Relaxed structures: MgAlInSnO6

In MgAlInSnO6, every Sn atom was replaced by Si, Ge, Hf or Pb. Each began in the structure of MgAlInSnO6, and the atoms and the lattice relaxed within its symmetry.

MgAlInSnO6 (R3), relaxed in HSE06 (VASP):
{"group": "R3", "cell": {"a": 5.172, "c": 14.104}, "sites": [["Al", "3a", 0, 0, 0.2044], ["In", "3a", 0, 0, 0.7138], ["Mg", "3a", 0, 0, 0.9958], ["O", "9b", 0.0113, 0.2921, 0.1098], ["O", "9b", 0.0322, 0.6928, 0.2673], ["Sn", "3a", 0, 0, 0.506]]}

MgAlInSnO6 (R3), relaxed in r2SCAN+rVV10 (VASP):
{"group": "R3", "cell": {"a": 5.171, "c": 14.049}, "sites": [["Al", "3a", 0, 0, 0.2046], ["In", "3a", 0, 0, 0.7143], ["Mg", "3a", 0, 0, 0.9959], ["O", "9b", 0.0119, 0.2906, 0.1095], ["O", "9b", 0.0303, 0.692, 0.2675], ["Sn", "3a", 0, 0, 0.5059]]}

MgAlInSiO6 (R3), relaxed in PBEsol (VASP):
{"group": "R3", "cell": {"a": 4.931, "c": 13.774}, "sites": [["Al", "3a", 0, 0, 0.7981], ["In", "3a", 0, 0, 0.2792], ["Mg", "3a", 0, 0, 0.0058], ["O", "9b", 0.0121, 0.7098, 0.4054], ["O", "9b", 0.0583, 0.3343, 0.5544], ["Si", "3a", 0, 0, 0.4861]]}

MgAlInSiO6 (R3), relaxed in r2SCAN (VASP):
{"group": "R3", "cell": {"a": 4.918, "c": 13.761}, "sites": [["Al", "3a", 0, 0, 0.2017], ["In", "3a", 0, 0, 0.7206], ["Mg", "3a", 0, 0, 0.9944], ["O", "9b", 0.0005, 0.3916, 0.7792], ["O", "9b", 0.0424, 0.6784, 0.2612], ["Si", "3a", 0, 0, 0.5137]]}

MgAlInSiO6 (R3), relaxed in r2SCAN+rVV10 (VASP):
{"group": "R3", "cell": {"a": 4.91, "c": 13.716}, "sites": [["Al", "3a", 0, 0, 0.798], ["In", "3a", 0, 0, 0.2791], ["Mg", "3a", 0, 0, 0.0052], ["O", "9b", 0.0112, 0.7085, 0.4055], ["O", "9b", 0.059, 0.334, 0.5544], ["Si", "3a", 0, 0, 0.4864]]}

MgAlInGeO6 (R3), relaxed in PBEsol (VASP):
{"group": "R3", "cell": {"a": 5.029, "c": 13.93}, "sites": [["Al", "3a", 0, 0, 0.2027], ["Ge", "3a", 0, 0, 0.5113], ["In", "3a", 0, 0, 0.7179], ["Mg", "3a", 0, 0, 0.9942], ["O", "9b", 0.0174, 0.3912, 0.7776], ["O", "9b", 0.0378, 0.6851, 0.2642]]}

MgAlInGeO6 (R3), relaxed in r2SCAN (VASP):
{"group": "R3", "cell": {"a": 5.016, "c": 13.92}, "sites": [["Al", "3a", 0, 0, 0.7976], ["Ge", "3a", 0, 0, 0.4886], ["In", "3a", 0, 0, 0.2822], ["Mg", "3a", 0, 0, 0.0053], ["O", "9b", 0.0179, 0.7036, 0.4027], ["O", "9b", 0.0577, 0.35, 0.5555]]}

MgAlInGeO6 (R3), relaxed in r2SCAN+rVV10 (VASP):
{"group": "R3", "cell": {"a": 5.013, "c": 13.885}, "sites": [["Al", "3a", 0, 0, 0.7974], ["Ge", "3a", 0, 0, 0.4887], ["In", "3a", 0, 0, 0.2821], ["Mg", "3a", 0, 0, 0.0051], ["O", "9b", 0.0178, 0.7029, 0.4025], ["O", "9b", 0.0583, 0.3511, 0.5559]]}

MgAlInHfO6 (R3), relaxed in HSE06 (VASP):
{"group": "R3", "cell": {"a": 5.188, "c": 14.094}, "sites": [["Al", "3a", 0, 0, 0.2056], ["Hf", "3a", 0, 0, 0.5037], ["In", "3a", 0, 0, 0.7128], ["Mg", "3a", 0, 0, 0.9967], ["O", "9b", 0.0083, 0.2908, 0.1101], ["O", "9b", 0.0335, 0.6944, 0.2675]]}

MgAlInPbO6 (R3), relaxed in PBEsol (VASP):
{"group": "R3", "cell": {"a": 5.29, "c": 14.098}, "sites": [["Al", "3a", 0, 0, 0.2073], ["In", "3a", 0, 0, 0.7099], ["Mg", "3a", 0, 0, 0.9947], ["O", "9b", 0.0022, 0.6372, 0.9374], ["O", "9b", 0.0638, 0.3855, 0.7765], ["Pb", "3a", 0, 0, 0.498]]}

MgAlInPbO6 (R3), relaxed in r2SCAN (VASP):
{"group": "R3", "cell": {"a": 5.283, "c": 14.095}, "sites": [["Al", "3a", 0, 0, 0.2071], ["In", "3a", 0, 0, 0.7095], ["Mg", "3a", 0, 0, 0.9955], ["O", "9b", 0.0031, 0.6382, 0.9372], ["O", "9b", 0.0632, 0.3848, 0.7767], ["Pb", "3a", 0, 0, 0.4978]]}

MgAlInPbO6 (R3), relaxed in r2SCAN+rVV10 (VASP):
{"group": "R3", "cell": {"a": 5.278, "c": 14.046}, "sites": [["Al", "3a", 0, 0, 0.2069], ["In", "3a", 0, 0, 0.7099], ["Mg", "3a", 0, 0, 0.9952], ["O", "9b", 0.0032, 0.6381, 0.9373], ["O", "9b", 0.0653, 0.3853, 0.7765], ["Pb", "3a", 0, 0, 0.4982]]}

MgAlInGeO6 (R3), held on the lattice of MgAlInSnO6, relaxed in HSE06 (VASP):
{"group": "R3", "cell": {"a": 5.172, "c": 14.104}, "sites": [["Al", "3a", 0, 0, 0.2019], ["Ge", "3a", 0, 0, 0.5115], ["In", "3a", 0, 0, 0.718], ["Mg", "3a", 0, 0, 0.9907], ["O", "9b", 0.0143, 0.385, 0.7795], ["O", "9b", 0.0438, 0.688, 0.2637]]}

MgAlInGeO6 (R3), held on the lattice of MgAlInSnO6, relaxed in PBEsol (VASP):
{"group": "R3", "cell": {"a": 5.193, "c": 14.098}, "sites": [["Al", "3a", 0, 0, 0.7976], ["Ge", "3a", 0, 0, 0.4887], ["In", "3a", 0, 0, 0.2817], ["Mg", "3a", 0, 0, 0.0087], ["O", "9b", 0.0212, 0.7095, 0.4027], ["O", "9b", 0.0542, 0.3502, 0.5545]]}

MgAlInGeO6 (R3), held on the lattice of MgAlInSnO6, relaxed in r2SCAN (VASP):
{"group": "R3", "cell": {"a": 5.182, "c": 14.099}, "sites": [["Al", "3a", 0, 0, 0.7979], ["Ge", "3a", 0, 0, 0.4887], ["In", "3a", 0, 0, 0.2818], ["Mg", "3a", 0, 0, 0.0084], ["O", "9b", 0.0208, 0.7088, 0.403], ["O", "9b", 0.054, 0.3493, 0.5543]]}

MgAlInGeO6 (R3), held on the lattice of MgAlInSnO6, relaxed in r2SCAN+rVV10 (VASP):
{"group": "R3", "cell": {"a": 5.171, "c": 14.049}, "sites": [["Al", "3a", 0, 0, 0.7976], ["Ge", "3a", 0, 0, 0.4888], ["In", "3a", 0, 0, 0.2816], ["Mg", "3a", 0, 0, 0.0079], ["O", "9b", 0.0204, 0.7081, 0.4028], ["O", "9b", 0.0547, 0.3501, 0.5547]]}
